Relaxed structures: MnPd

In MnPd, one Mn atom in 16 was replaced by Zr or Re. All runs used one cell of 32 atoms, in which the atoms and the lattice relaxed.

Zr substituting for Mn in MnPd (Pm-3m), 1 in 16, spin-polarized, relaxed in r2SCAN:
{"group": "Fm-3m", "cell": {"a": 12.507}, "sites": [["Mn", "4b", 0, 0, 0.5], ["Mn", "8c", 0.25, 0.25, 0.25], ["Mn", "24d", 0, 0.25, 0.25], ["Mn", "24e", 0, 0, 0.2541], ["Pd", "32f", 0.1255, 0.1255, 0.3745], ["Pd", "32f", 0.1256, 0.1256, 0.1256], ["Zr", "4a", 0, 0, 0]]}

Zr substituting for Mn in MnPd (Pm-3m), 1 in 16, spin-polarized, relaxed in PBEsol:
{"group": "Fm-3m", "cell": {"a": 12.282}, "sites": [["Mn", "4b", 0, 0, 0.5], ["Mn", "8c", 0.25, 0.25, 0.25], ["Mn", "24d", 0, 0.25, 0.25], ["Mn", "24e", 0, 0, 0.2541], ["Pd", "32f", 0.1253, 0.1253, 0.3747], ["Pd", "32f", 0.1261, 0.1261, 0.1261], ["Zr", "4a", 0, 0, 0]]}

Re substituting for Mn in MnPd (Pm-3m), 1 in 16, spin-polarized, relaxed in r2SCAN:
{"group": "Fm-3m", "cell": {"a": 12.438}, "sites": [["Mn", "4b", 0, 0, 0.5], ["Mn", "8c", 0.25, 0.25, 0.25], ["Mn", "24d", 0, 0.25, 0.25], ["Mn", "24e", 0, 0, 0.2459], ["Pd", "32f", 0.1247, 0.1247, 0.3753], ["Pd", "32f", 0.1267, 0.1267, 0.1267], ["Re", "4a", 0, 0, 0]]}

Re substituting for Mn in MnPd (Pm-3m), 1 in 16, spin-polarized, relaxed in PBEsol:
{"group": "Fm-3m", "cell": {"a": 12.207}, "sites": [["Mn", "4b", 0, 0, 0.5], ["Mn", "8c", 0.25, 0.25, 0.25], ["Mn", "24d", 0, 0.25, 0.25], ["Mn", "24e", 0, 0, 0.2434], ["Pd", "32f", 0.1242, 0.1242, 0.3758], ["Pd", "32f", 0.1278, 0.1278, 0.1278], ["Re", "4a", 0, 0, 0]]}
